Crystal record: Zn3Al2S5Se (R3)

The starting structure is a calculated one, made by putting other elements into a structure from the Materials Project or the Crystallography Open Database and relaxing it with the learned potential PET-OMat.

How was it computed?
Structure relaxed by r2SCAN in our DFT code. Also run on that structure: the hybrid HSE06 (VASP). Relaxed separately: PBEsol (our DFT code) and the machine-learned potential MACE-MPA-0.

Computing times, on virtual CPUs of a shared AMD EPYC server
Method | k-points | One run
r2SCAN (our DFT code) | 5×5×5 | 63 s on 1 CPU
PBEsol (our DFT code) | 5×5×5 | 31 s on 1 CPU
r2SCAN+D3(BJ) (our DFT code) | 5×5×5 | 47 s on 1 CPU
RS-DDH (VASP) | 3×3×3 | not given
HSE06 (VASP) | 3×3×3 | not given
MACE-MPA-0 | n/a | under 1 s on 1 CPU
One run is the wall time to compute the 11-atom cell from scratch, at fixed geometry with those k-points, plus any analysis of its bands, orbitals and charges, which differs between methods. One run of RS-DDH (VASP) leaves out the run for its permittivity.

The formation energy's elemental references include the S8 molecule.

Where are the atoms?
Trigonal, R3 (No. 146, hexagonal axes), with a = 6.637 Å, c = 18.380 Å
Al 3a (0, 0, 0.1651), 3a (0, 0, 0.5029)
S 3a (0, 0, 0.2894), 3a (0, 0, 0.6278), 9b (0.0244, 0.3360, 0.1272)
Zn 9b (0.0062, 0.3238, 0.0001)
Se 3a (0, 0, 0.9436)

Al has 4 S at 2.26 to 2.30 Å; Zn has 3 S at 2.34 to 2.40 and 1 Se at 2.37 Å.

What does the calculation predict?
Band gap (eV): r2SCAN gives 2.90, HSE06 gives 3.45, PBEsol gives 2.31
Formation energy (eV/atom): r2SCAN gives −1.088, PBEsol gives −0.903, MACE-MPA-0 gives −0.904
Volume per atom (Å³): r2SCAN gives 21.25, PBEsol gives 20.77, MACE-MPA-0 gives 21.95
Mean static permittivity: r2SCAN gives 8.1, PBEsol gives 8.7
Bulk modulus (GPa): PBEsol gives 52, MACE-MPA-0 gives 50
Harmonic-mean electron mass (m_e): r2SCAN gives 0.231, PBEsol gives 0.207
Harmonic-mean hole mass (m_e): r2SCAN gives 1.24, PBEsol gives 1.11

In r2SCAN the valence edge is mainly Se p and S p; the conduction edge is mainly Zn s and S s.

What is known of its stability?
At 0 K, r2SCAN finds no imaginary vibration at the zone centre.